BaSr2CaS4 (P2/m)

This crystal was built from BaSr2CaSe4 (P2/m) by replacing Se by S.

How was it computed?
We optimised the atoms and lattice with plane-wave r2SCAN in our DFT code, keeping the symmetry. We then ran the hybrid HSE06 (our DFT code) on the result. For comparison we relaxed it with PBEsol (our DFT code) and the machine-learned potential PET-OMat-S.

Computing times, on virtual CPUs of a shared AMD EPYC server
Method | k-points | One run
r2SCAN (our DFT code) | 3×6×3 | 36 s on 1 CPU
PBEsol (our DFT code) | 3×6×3 | 18 s on 1 CPU
r2SCAN+D3(BJ)-ATM (our DFT code) | 3×6×3 | 24 s on 1 CPU
r2SCAN0 (VASP) | 2×3×2 | not given
HSE06 (our DFT code) | 2×3×2 | 36 s on 1 CPU
HSE06+BSE (VASP) | 4×6×4 | not given
PET-OMat-S | n/a | under 1 s on 1 CPU
One run is the wall time to compute the 8-atom cell from scratch, at fixed geometry with those k-points, plus any analysis of its bands, orbitals and charges, which differs between methods. The time of a method with +BSE in its name includes its semilocal bands and screening, but not the run whose gap it borrows.

The formation energy's elemental references include the S8 molecule.

Where are the atoms?
The crystal is monoclinic (P2/m). Its primitive cell in extended XYZ format, in Å:
8
Lattice="7.4271 0 0.0006 0 4.2887 0 -2.4726 0 7.0182" pbc="T T T"
Ca -1.236 2.144 3.509
S 0.008 0 5.174
S 4.946 0 1.845
S 1.242 2.144 1.857
S 3.712 2.144 5.162
Sr 3.714 2.144 0
Sr 2.477 0 3.509
Ba 0 0 0

Ba has 6 S at 3.09 to 3.10 Å; Sr has 6 S at 2.98 to 3.09 Å; Ca has 6 S at 2.98 to 2.99 Å.

What does the calculation predict?
Property | r2SCAN | HSE06 | PBEsol | PET-OMat-S
Band gap (eV) | 2.73 | 3.29 | 2.12 | n/a
Formation energy (eV/atom) | −2.429 | n/a | −2.160 | −2.095
Volume per atom (Å³) | 27.94 | n/a | 26.91 | 28.28
Mean static permittivity | 12.7 | n/a | 13.9 | n/a
Bulk modulus (GPa) | n/a | n/a | 53 | 48
Harmonic-mean hole mass (m_e) | 0.57 | n/a | 0.58 | n/a

In r2SCAN the gap is direct; the valence edge is mainly S p; the conduction edge is mainly Sr d and Ba d. r2SCAN0 typically makes a semiconductor's gap 0.7 eV too wide. The hybrid r2SCAN0 in the program VASP disagrees on the band gap, giving 4.22 eV. Excitons were added by the Bethe-Salpeter equation (HSE06+BSE, in VASP), on r2SCAN bands moved rigidly to the gap of HSE06. The equation's k-mesh and limited bands can put its refractive index 5% off, or 10% near the absorption edge. HSE06's gap is often 1 to 3 eV too narrow in a wide-gap crystal, and about 1 eV in a thin film, which puts the excitons too low by as much, and an index up to 15% too high. In HSE06+BSE, the mean refractive index at 589 nm is 2.39.

What is known of its stability?
At 0 K, r2SCAN finds no imaginary vibration at the zone centre.